Relaxed structures: ZnSn3O4

Hydrostatic pressure was applied to ZnSn3O4. The atoms and the lattice relaxed at each pressure.

ZnSn3O4 (P4mm), at 1.5 GPa, relaxed in r2SCAN+rVV10:
{"group": "P4mm", "cell": {"a": 3.801, "c": 8.987}, "sites": [["O", "2c", 0, 0.5, 0.001], ["O", "2c", 0, 0.5, 0.4858], ["Sn", "1a", 0, 0, 0.1249], ["Sn", "1a", 0, 0, 0.6069], ["Sn", "1b", 0.5, 0.5, 0.8698], ["Zn", "1b", 0.5, 0.5, 0.4247]]}

ZnSn3O4 (P4mm), at 1.5 GPa, relaxed in rVV10:
{"group": "P4mm", "cell": {"a": 3.894, "c": 9.078}, "sites": [["O", "2c", 0, 0.5, 0.0056], ["O", "2c", 0, 0.5, 0.4792], ["Sn", "1a", 0, 0, 0.132], ["Sn", "1a", 0, 0, 0.6031], ["Sn", "1b", 0.5, 0.5, 0.8759], ["Zn", "1b", 0.5, 0.5, 0.4195]]}

ZnSn3O4 (P4mm), at 3 GPa, relaxed in r2SCAN+rVV10:
{"group": "P4mm", "cell": {"a": 3.788, "c": 8.741}, "sites": [["O", "2c", 0, 0.5, 0.003], ["O", "2c", 0, 0.5, 0.4837], ["Sn", "1a", 0, 0, 0.1301], ["Sn", "1a", 0, 0, 0.6083], ["Sn", "1b", 0.5, 0.5, 0.8682], ["Zn", "1b", 0.5, 0.5, 0.4199]]}

ZnSn3O4 (P4mm), at 3 GPa, relaxed in rVV10:
{"group": "P4mm", "cell": {"a": 3.881, "c": 8.809}, "sites": [["O", "2c", 0, 0.5, 0.0069], ["O", "2c", 0, 0.5, 0.4775], ["Sn", "1a", 0, 0, 0.137], ["Sn", "1a", 0, 0, 0.6053], ["Sn", "1b", 0.5, 0.5, 0.8736], ["Zn", "1b", 0.5, 0.5, 0.4155]]}

ZnSn3O4 (P4mm), at 4.5 GPa, relaxed in r2SCAN+rVV10:
{"group": "P4mm", "cell": {"a": 3.776, "c": 8.552}, "sites": [["O", "2c", 0, 0.5, 0.0044], ["O", "2c", 0, 0.5, 0.4823], ["Sn", "1a", 0, 0, 0.134], ["Sn", "1a", 0, 0, 0.6097], ["Sn", "1b", 0.5, 0.5, 0.8667], ["Zn", "1b", 0.5, 0.5, 0.4161]]}

ZnSn3O4 (P4mm), at 4.5 GPa, relaxed in rVV10:
{"group": "P4mm", "cell": {"a": 3.869, "c": 8.604}, "sites": [["O", "2c", 0, 0.5, 0.0076], ["O", "2c", 0, 0.5, 0.4764], ["Sn", "1a", 0, 0, 0.1406], ["Sn", "1a", 0, 0, 0.6074], ["Sn", "1b", 0.5, 0.5, 0.8715], ["Zn", "1b", 0.5, 0.5, 0.4123]]}

ZnSn3O4 (P4mm), at 6 GPa, relaxed in r2SCAN+rVV10:
{"group": "P4mm", "cell": {"a": 3.764, "c": 8.402}, "sites": [["O", "2c", 0, 0.5, 0.0054], ["O", "2c", 0, 0.5, 0.4813], ["Sn", "1a", 0, 0, 0.1372], ["Sn", "1a", 0, 0, 0.611], ["Sn", "1b", 0.5, 0.5, 0.8654], ["Zn", "1b", 0.5, 0.5, 0.4129]]}

ZnSn3O4 (P4mm), at 6 GPa, relaxed in rVV10:
{"group": "P4mm", "cell": {"a": 3.858, "c": 8.435}, "sites": [["O", "2c", 0, 0.5, 0.0082], ["O", "2c", 0, 0.5, 0.4756], ["Sn", "1a", 0, 0, 0.1436], ["Sn", "1a", 0, 0, 0.6094], ["Sn", "1b", 0.5, 0.5, 0.8697], ["Zn", "1b", 0.5, 0.5, 0.4097]]}
